Crystal record: Hf4Ti3N7 (R-3m)

The starting structure is that of HfN (Fm-3m), with 3/7 of the Hf replaced by Ti in one ordered arrangement.

r2SCAN: meta-GGA DFT (our DFT code), gave the structure
SevenNet-0: machine-learned potential, relaxed for itself

Computing times, on virtual CPUs of a shared Intel Xeon (Granite Rapids) server
Method | k-points | One run
r2SCAN (our DFT code) | 12×12×12 | 56 s on 16 CPUs
r2SCAN (VASP) | 12×12×12 | not given
r2SCAN (our DFT code, second run) | 12×12×12 | 4.7 min on 2 CPUs
SevenNet-0 | n/a | under 1 s on 1 CPU
One run is the wall time to compute the 14-atom cell from scratch, at fixed geometry with those k-points, plus any analysis of its bands, orbitals and charges, which differs between methods.

The density of states is a broadened average over interpolated bands, and can be 20% or more from the value at the Fermi level itself.

The crystal is trigonal (R-3m). Its primitive cell in POSCAR format:
Hf4Ti3N7
1.0
1.5647 2.7102 0
-1.5647 2.7102 0
0 -1.8068 17.7247
N Ti Hf
7 3 4
Direct
0.6439 0.6439 0.9316
0.3561 0.3561 0.0683
0.0722 0.0722 0.2167
0.7882 0.7882 0.3646
0.5 0.5 0.5
0.2118 0.2118 0.6354
0.9278 0.9278 0.7833
0 0 0
0.1448 0.1448 0.4345
0.8552 0.8552 0.5655
0.2865 0.2865 0.8595
0.7135 0.7135 0.1405
0.4307 0.4307 0.2921
0.5693 0.5693 0.7079

Formation energy (eV/atom): r2SCAN gives −1.886, SevenNet-0 gives −1.789
Bulk modulus (GPa): SevenNet-0 gives 278
Density of states within 0.4 eV of E_F (states/eV per atom): r2SCAN gives 0.35

At 0 K, SevenNet-0 finds no imaginary vibration in a supercell of 56 atoms.